Monoclinic Ca2SnPb3Te6 from first principles

This crystal was modelled from CaPb2Te3 (Immm) by replacing 25% of the Pb by Sn in an ordered pattern.

Method
We optimised the atoms and lattice with plane-wave HSE06 in our DFT code, keeping the symmetry. We then ran GLLB-SC (GPAW) on the result. For comparison we relaxed it with r2SCAN (our DFT code).

Computing times, on virtual CPUs of a shared AMD EPYC server
Method | k-points | One run
HSE06 (our DFT code) | 4×3×4 | 2.4 min on 4 CPUs
HSE06 (VASP) | 2×2×2 | not given
r2SCAN (our DFT code) | 4×3×4 | 2.5 min on 1 CPU
GLLB-SC (GPAW) | 4×3×4 | not given
HSEsol (VASP) | 2×2×2 | not given
G0W0@r2SCAN (VASP) | 2×2×2 | not given
evGW@r2SCAN (VASP) | 2×2×2 | not given
One run is the wall time to compute the 12-atom cell from scratch, at fixed geometry with those k-points, plus any analysis of its bands, orbitals and charges, which differs between methods. Semilocal runs correct the energies, forces and stresses of HSE06 (VASP) for a coarse k-mesh, and a single run's time leaves them out.

Spin-orbit coupling is left out of the properties listed below, though the crystal holds Pb and Te.

Structure
{"space_group": "C2 (No. 5)", "abc_angstrom": [7.902, 13.732, 7.902], "angles": [90, 109.4, 90], "sites": [["Ca", "2a", 0, 0.0012, 0], ["Ca", "2b", 0, 0.4997, 0.5], ["Te", "4c", 0.2534, 0.4976, 0.2531], ["Te", "4c", 0.2531, 0.1647, 0.2528], ["Te", "4c", 0.2461, 0.8368, 0.2519], ["Sn", "2b", 0, 0.8342, 0.5], ["Pb", "2a", 0, 0.3328, 0], ["Pb", "2a", 0, 0.6664, 0], ["Pb", "2b", 0, 0.1675, 0.5]]}

Properties
Band gap (eV): HSE06 gives 1.35, r2SCAN gives 1.20, GLLB-SC gives 1.67
Formation energy (eV/atom): HSE06 gives −0.880, r2SCAN gives −0.924
Volume per atom (Å³): HSE06 gives 33.69, r2SCAN gives 33.87
Harmonic-mean hole mass (m_e): r2SCAN gives 0.16

In HSE06 the gap is direct in this ordered cell; the valence edge is mainly Te p; the conduction edge is mainly Pb p, Sn p and Te s. evGW@r2SCAN tends to overestimate gaps. The self-consistent evGW@r2SCAN in the program VASP gives a band gap of 1.25 eV. Local-orbital LDA in the program CP2K disagrees on the band gap, giving 0.77 eV.

Stability
At 0 K, PBEsol in our DFT code finds no imaginary vibration at the zone centre.